Relaxed structures: MoOCl3

In MoOCl3, one Mo atom in 8 was replaced by Nb or Ta. All runs used one cell of 40 atoms, in which the atoms and the lattice relaxed.

Nb substituting for Mo in MoOCl3 (P21/c), 1 in 8, spin-polarized, relaxed in r2SCAN+rVV10:
40
Lattice="-5.3324 0.0033 -6.0719 5.9941 -0.0195 -5.9542 0.0273 -13.4312 -0.0182" pbc="T T T"
Mo 0.553 -8.852 -10.882
Mo 0.644 -2.108 -10.185
Cl -1.04 -7.555 -9.89
Cl -0.99 -10.978 -9.75
O -0.474 -1.007 -9.683
Cl -0.618 -4.08 -9.307
Cl 1.597 -9.323 -8.695
O 1.496 -12.425 -8.39
Cl 2.042 -2.433 -8.332
Cl 2.134 -5.962 -8.249
Mo 0.382 -11.323 -7.881
Nb 0.57 -4.667 -7.201
Cl -1.223 -12.608 -6.899
Cl 4.436 -12.594 -6.825
Cl -1.138 -9.194 -6.746
Cl 4.515 -9.176 -6.683
O -0.566 -5.791 -6.68
O 4.968 -5.677 -6.613
Cl -0.759 -2.618 -6.333
Cl 4.91 -2.574 -6.293
Cl 1.427 -10.881 -5.687
Cl -4.24 -10.841 -5.744
O 1.37 -7.775 -5.388
O -4.32 -7.733 -5.425
Cl 1.869 -4.276 -5.264
Cl -3.871 -4.24 -5.335
Cl 1.865 -0.852 -5.152
Cl -3.76 -0.812 -5.241
Mo 0.24 -8.86 -4.881
Mo 0.244 -2.114 -4.163
Cl -1.353 -7.566 -3.895
Cl -1.314 -10.977 -3.736
O -0.85 -1.002 -3.639
Cl -0.919 -4.139 -3.358
Cl 1.27 -9.309 -2.681
O 1.163 -12.418 -2.361
Cl 1.632 -2.459 -2.297
Cl 1.717 -5.874 -2.105
Mo 0.055 -11.306 -1.864
Mo 0.111 -4.571 -1.154

Nb substituting for Mo in MoOCl3 (P21/c), 1 in 8, spin-polarized, relaxed in rVV10:
40
Lattice="-5.2947 0.0008 -6.1321 5.9714 -0.017 -6.0305 0.0213 -13.4432 -0.0187" pbc="T T T"
Mo 0.569 -8.837 -11.034
Mo 0.648 -2.088 -10.271
Cl -1.041 -7.536 -10.021
Cl -0.988 -11.008 -9.894
O -0.492 -0.971 -9.778
Cl -0.626 -4.08 -9.377
Cl 1.619 -9.33 -8.822
O 1.53 -12.469 -8.506
Cl 2.054 -2.409 -8.391
Cl 2.148 -5.989 -8.33
Mo 0.394 -11.354 -8
Nb 0.575 -4.691 -7.255
Cl -1.229 -12.645 -7
Cl 4.399 -12.622 -6.929
Cl -1.14 -9.184 -6.854
Cl 4.483 -9.156 -6.799
O -0.585 -5.828 -6.743
O 4.918 -5.713 -6.677
Cl -0.77 -2.619 -6.375
Cl 4.87 -2.572 -6.344
Cl -4.191 -10.853 -5.829
Cl 1.445 -10.897 -5.78
O 1.403 -7.752 -5.47
O -4.26 -7.705 -5.496
Cl -3.831 -4.266 -5.352
Cl 1.882 -4.312 -5.296
Cl -3.715 -0.792 -5.271
Cl 1.881 -0.835 -5.191
Mo 0.25 -8.851 -4.966
Mo 0.239 -2.096 -4.183
Cl -1.359 -7.552 -3.961
Cl -1.32 -11.009 -3.809
O -0.874 -0.967 -3.662
Cl -0.931 -4.146 -3.368
Cl 1.286 -9.316 -2.74
O 1.187 -12.465 -2.406
Cl 1.638 -2.441 -2.293
Cl 1.729 -5.901 -2.106
Mo 0.06 -11.336 -1.913
Mo 0.105 -4.594 -1.137

Ta substituting for Mo in MoOCl3 (P21/c), 1 in 8, spin-polarized, relaxed in r2SCAN+rVV10:
40
Lattice="-5.3317 0.0063 -6.0683 5.9972 -0.0127 -5.9542 0.0226 -13.4207 -0.0067" pbc="T T T"
Mo 0.543 -8.834 -10.873
Mo 0.663 -2.104 -10.181
Cl -1.052 -7.541 -9.882
Cl -1 -10.964 -9.741
O -0.463 -1.012 -9.676
Cl -0.603 -4.081 -9.292
Cl 1.586 -9.304 -8.685
O 1.488 -12.404 -8.379
Cl 2.055 -2.429 -8.32
Cl 2.13 -5.939 -8.228
Mo 0.371 -11.304 -7.871
Ta 0.57 -4.636 -7.196
Cl -1.231 -12.596 -6.89
Cl 4.43 -12.582 -6.82
Cl -1.149 -9.181 -6.74
Cl 4.504 -9.165 -6.676
O -0.564 -5.784 -6.658
O 4.982 -5.672 -6.607
Cl -0.742 -2.611 -6.342
Cl 4.923 -2.567 -6.29
Cl 1.416 -10.864 -5.678
Cl -4.251 -10.829 -5.734
O 1.359 -7.758 -5.373
O -4.336 -7.72 -5.417
Cl 1.876 -4.266 -5.267
Cl -3.863 -4.232 -5.325
Cl -3.75 -0.805 -5.229
Cl 1.879 -0.844 -5.146
Mo 0.226 -8.843 -4.873
Mo 0.264 -2.114 -4.158
Cl -1.371 -7.558 -3.883
Cl -1.326 -10.969 -3.729
O -0.84 -1.007 -3.643
Cl -0.904 -4.138 -3.356
Cl 1.256 -9.296 -2.672
O 1.154 -12.405 -2.355
Cl 1.646 -2.45 -2.29
Cl 1.728 -5.867 -2.101
Mo 0.043 -11.295 -1.858
Mo 0.119 -4.572 -1.15

Ta substituting for Mo in MoOCl3 (P21/c), 1 in 8, spin-polarized, relaxed in rVV10:
40
Lattice="-5.2948 0.0072 -6.1299 5.9742 -0.0148 -6.0309 0.0262 -13.4372 -0.0079" pbc="T T T"
Mo 0.569 -8.824 -11.023
Mo 0.665 -2.084 -10.274
Cl -1.044 -7.529 -10.01
Cl -0.988 -11 -9.884
O -0.483 -0.976 -9.777
Cl -0.614 -4.083 -9.368
Cl 1.619 -9.316 -8.811
O 1.531 -12.455 -8.492
Cl 2.066 -2.405 -8.388
Cl 2.146 -5.971 -8.315
Mo 0.393 -11.34 -7.988
Ta 0.573 -4.664 -7.255
Cl -1.227 -12.636 -6.99
Cl 4.404 -12.617 -6.921
Cl -1.14 -9.176 -6.846
Cl 4.483 -9.153 -6.789
O -0.584 -5.828 -6.724
O 4.93 -5.714 -6.674
Cl -0.758 -2.613 -6.387
Cl 4.881 -2.569 -6.346
Cl 1.445 -10.884 -5.769
Cl -4.191 -10.84 -5.818
O -4.266 -7.691 -5.485
O 1.401 -7.738 -5.454
Cl -3.826 -4.254 -5.348
Cl 1.887 -4.302 -5.302
Cl -3.708 -0.78 -5.266
Cl 1.89 -0.829 -5.189
Mo 0.247 -8.837 -4.956
Mo 0.255 -2.097 -4.182
Cl -1.366 -7.548 -3.947
Cl -1.321 -11.005 -3.8
O -0.867 -0.973 -3.668
Cl -0.918 -4.146 -3.37
Cl 1.282 -9.308 -2.729
O 1.189 -12.457 -2.396
Cl 1.649 -2.433 -2.29
Cl 1.739 -5.897 -2.103
Mo 0.059 -11.329 -1.904
Mo 0.111 -4.597 -1.137
